Relaxed structures: Tl2Te3

In Tl2Te3, one Te atom in 18 (4-fold site) was replaced by Se, Br or Sb. All runs used one cell of 30 atoms, in which the atoms and the lattice relaxed.

Tl2Te3 (C2/m), relaxed in PBEsol (VASP):
{"group": "C2/m", "cell": {"a": 10.311, "b": 8.128, "c": 4.268, "beta": 114.32}, "sites": [["Te", "2c", 0, 0, 0.5], ["Te", "4g", 0, 0.2665, 0], ["Tl", "4i", 0.2059, 0.5, 0.7082]]}

Tl2Te3 (C2/m), relaxed in vdW-DF2 (VASP):
{"group": "C2/m", "cell": {"a": 11.185, "b": 8.699, "c": 4.531, "beta": 113.73}, "sites": [["Te", "2c", 0, 0, 0.5], ["Te", "4g", 0, 0.2592, 0], ["Tl", "4i", 0.2076, 0.5, 0.7058]]}

Tl2Te3 (C2/m), relaxed in r2SCAN (VASP):
{"group": "C2/m", "cell": {"a": 10.558, "b": 8.426, "c": 4.343, "beta": 114.11}, "sites": [["Te", "2c", 0, 0, 0.5], ["Te", "4g", 0, 0.2558, 0], ["Tl", "4i", 0.2041, 0.5, 0.701]]}

Se substituting for Te (4-fold site) in Tl2Te3 (C2/m), 1 in 18, relaxed in PBEsol (VASP):
{"group": "C2/m", "cell": {"a": 10.32, "b": 24.286, "c": 8.476, "beta": 114.44}, "sites": [["Se", "2b", 0, 0.5, 0], ["Te", "2d", 0, 0.5, 0.5], ["Te", "4g", 0, 0.1668, 0], ["Te", "4h", 0, 0.1673, 0.5], ["Te", "8j", 0.0024, 0.4145, 0.2379], ["Te", "8j", 0.0069, 0.2566, 0.2534], ["Te", "8j", 0.0074, 0.0776, 0.2537], ["Tl", "4i", 0.2078, 0, 0.6112], ["Tl", "4i", 0.2093, 0, 0.0972], ["Tl", "8j", 0.2019, 0.3365, 0.6018], ["Tl", "8j", 0.2078, 0.3326, 0.1006]]}

Se substituting for Te (4-fold site) in Tl2Te3 (C2/m), 1 in 18, relaxed in vdW-DF2 (VASP):
{"group": "C2/m", "cell": {"a": 11.192, "b": 26.01, "c": 9.004, "beta": 113.89}, "sites": [["Se", "2c", 0, 0, 0.5], ["Te", "2a", 0, 0, 0], ["Te", "4g", 0, 0.3331, 0], ["Te", "4h", 0, 0.3336, 0.5], ["Te", "8j", 0.0008, 0.0834, 0.7385], ["Te", "8j", 0.0044, 0.2461, 0.7527], ["Te", "8j", 0.0046, 0.42, 0.752], ["Tl", "4i", 0.211, 0.5, 0.6004], ["Tl", "4i", 0.211, 0.5, 0.1132], ["Tl", "8j", 0.2055, 0.1654, 0.1043], ["Tl", "8j", 0.2085, 0.167, 0.6044]]}

Se substituting for Te (4-fold site) in Tl2Te3 (C2/m), 1 in 18, relaxed in r2SCAN (VASP):
{"group": "C2/m", "cell": {"a": 10.569, "b": 25.184, "c": 8.63, "beta": 114.32}, "sites": [["Se", "2c", 0, 0, 0.5], ["Te", "2a", 0, 0, 0], ["Te", "4g", 0, 0.3329, 0], ["Te", "4h", 0, 0.3336, 0.5], ["Te", "8j", 0.0016, 0.082, 0.7375], ["Te", "8j", 0.0061, 0.4189, 0.7526], ["Te", "8j", 0.0067, 0.2472, 0.7539], ["Tl", "4i", 0.2067, 0.5, 0.1111], ["Tl", "4i", 0.2073, 0.5, 0.5987], ["Tl", "8j", 0.2011, 0.1647, 0.1028], ["Tl", "8j", 0.2055, 0.1673, 0.6024]]}

Br substituting for Te (4-fold site) in Tl2Te3 (C2/m), 1 in 18, relaxed in PBEsol (VASP):
30
Lattice="-4.1504 0 7.4352 10.1384 0 0.7287 5.0692 12.4933 0.3644" pbc="T T T"
Tl 4.947 4.004 0.832
Tl 9.958 8.212 1.091
Te 1.42 4.044 1.333
Tl 14.794 12.458 1.492
Br 6.489 1.022 1.698
Te 6.489 8.374 1.698
Tl 3.021 8.212 2.304
Tl 8.032 4.004 2.563
Tl 8.323 12.458 2.631
Te 0.313 1.894 3.155
Te 5.516 6.217 3.549
Te 5.529 10.543 3.611
Te 10.56 10.186 3.742
Te 10.307 6.222 3.791
Te 5.106 2.227 4.168
Tl 2.717 4.545 4.449
Tl 7.936 8.392 4.947
Te -0.655 4.049 5.051
Tl 12.774 12.465 5.07
Te 4.414 8.425 5.415
Te 9.483 11.933 5.779
Tl 0.892 8.392 5.883
Tl 6.112 4.545 6.381
Tl 6.193 12.465 6.489
Te 3.722 2.227 6.662
Te -1.623 1.894 6.946
Te 3.3 10.543 7.22
Te 3.312 6.217 7.281
Te 8.66 6.222 7.768
Te 8.407 10.186 7.817

Br substituting for Te (4-fold site) in Tl2Te3 (C2/m), 1 in 18, relaxed in vdW-DF2 (VASP):
30
Lattice="-4.4901 0 8.0695 11.0053 0 0.8115 5.5026 13.2899 0.4058" pbc="T T T"
Tl 5.359 4.299 0.898
Tl 10.779 8.792 1.217
Tl 10.27 0.036 1.267
Te 1.544 4.453 1.451
Br 7.047 1.151 1.857
Te 7.047 8.676 1.857
Tl 3.823 0.036 2.447
Tl 3.315 8.792 2.496
Tl 8.734 4.299 2.816
Te 0.355 2.069 3.521
Te 5.97 6.591 3.741
Te 5.968 11.15 3.998
Te 11.279 6.56 4.066
Te 11.41 10.77 4.227
Te 5.514 2.379 4.625
Tl 2.93 4.866 4.878
Tl 8.352 0.037 5.169
Tl 8.575 8.861 5.315
Te -0.701 4.102 5.486
Te 4.802 9.183 5.892
Te 10.304 12.587 6.297
Tl 1.029 8.861 6.468
Tl 1.251 0.037 6.614
Tl 6.674 4.866 6.906
Te 4.089 2.379 7.158
Te -1.757 2.069 7.45
Te 3.635 11.15 7.785
Te 3.633 6.591 8.043
Te 9.199 10.77 8.367
Te 9.329 6.56 8.529

Br substituting for Te (4-fold site) in Tl2Te3 (C2/m), 1 in 18, relaxed in r2SCAN (VASP):
30
Lattice="-4.2591 0 7.6328 10.4147 0 0.7541 5.2074 12.8551 0.3771" pbc="T T T"
Tl 5.106 4.153 0.855
Tl 9.867 0.034 1.158
Tl 10.236 8.45 1.15
Te 1.46 4.173 1.37
Br 6.667 1.036 1.747
Te 6.667 8.555 1.747
Tl 3.467 0.034 2.336
Tl 3.098 8.45 2.343
Tl 8.228 4.153 2.638
Te 0.315 2.03 3.254
Te 5.636 6.468 3.587
Te 5.648 10.775 3.728
Te 10.604 6.302 3.884
Te 10.815 10.448 3.945
Te 5.22 2.278 4.336
Tl 2.817 4.715 4.61
Tl 7.896 0.004 4.81
Tl 8.153 8.576 5.057
Te -0.67 4.109 5.186
Te 4.537 8.78 5.563
Te 9.745 12.199 5.94
Tl 0.921 8.576 6.069
Tl 1.179 0.004 6.317
Tl 6.257 4.715 6.517
Te 3.855 2.278 6.79
Te -1.654 2.03 7.119
Te 3.426 10.775 7.398
Te 3.439 6.468 7.539
Te 8.674 10.448 7.936
Te 8.886 6.302 7.997

Sb substituting for Te (4-fold site) in Tl2Te3 (C2/m), 1 in 18, relaxed in PBEsol (VASP):
{"group": "C2/m", "cell": {"a": 10.258, "b": 24.66, "c": 8.455, "beta": 114.71}, "sites": [["Sb", "2b", 0, 0.5, 0], ["Te", "2d", 0, 0.5, 0.5], ["Te", "4g", 0, 0.1657, 0], ["Te", "4h", 0, 0.1662, 0.5], ["Te", "8j", 0.0005, 0.4112, 0.2521], ["Te", "8j", 0.0022, 0.2544, 0.2493], ["Te", "8j", 0.0127, 0.078, 0.2571], ["Tl", "4i", 0.2075, 0, 0.6231], ["Tl", "4i", 0.2078, 0, 0.0901], ["Tl", "8j", 0.2002, 0.3338, 0.6025], ["Tl", "8j", 0.2045, 0.3335, 0.1029]]}

Sb substituting for Te (4-fold site) in Tl2Te3 (C2/m), 1 in 18, relaxed in vdW-DF2 (VASP):
{"group": "C2/m", "cell": {"a": 11.16, "b": 26.186, "c": 9.035, "beta": 114.24}, "sites": [["Sb", "2c", 0, 0, 0.5], ["Te", "2a", 0, 0, 0], ["Te", "4g", 0, 0.3341, 0], ["Te", "4h", 0, 0.3332, 0.5], ["Te", "8j", 0.0005, 0.2477, 0.2516], ["Te", "8j", 0.0007, 0.0862, 0.2484], ["Te", "8j", 0.0061, 0.4194, 0.7541], ["Tl", "4i", 0.208, 0.5, 0.117], ["Tl", "4i", 0.2084, 0.5, 0.5951], ["Tl", "8j", 0.2021, 0.1648, 0.1028], ["Tl", "8j", 0.2052, 0.1672, 0.6046]]}

Sb substituting for Te (4-fold site) in Tl2Te3 (C2/m), 1 in 18, relaxed in r2SCAN (VASP):
{"group": "C2/m", "cell": {"a": 10.552, "b": 25.281, "c": 8.621, "beta": 114.38}, "sites": [["Sb", "2c", 0, 0, 0.5], ["Te", "2a", 0, 0, 0], ["Te", "4g", 0, 0.3342, 0], ["Te", "4h", 0, 0.3332, 0.5], ["Te", "8j", 0.0001, 0.2481, 0.7484], ["Te", "8j", 0.0005, 0.0861, 0.248], ["Te", "8j", 0.0086, 0.419, 0.7553], ["Tl", "4i", 0.2061, 0.5, 0.1204], ["Tl", "4i", 0.207, 0.5, 0.5902], ["Tl", "8j", 0.1989, 0.1653, 0.1009], ["Tl", "8j", 0.2021, 0.1666, 0.6025]]}
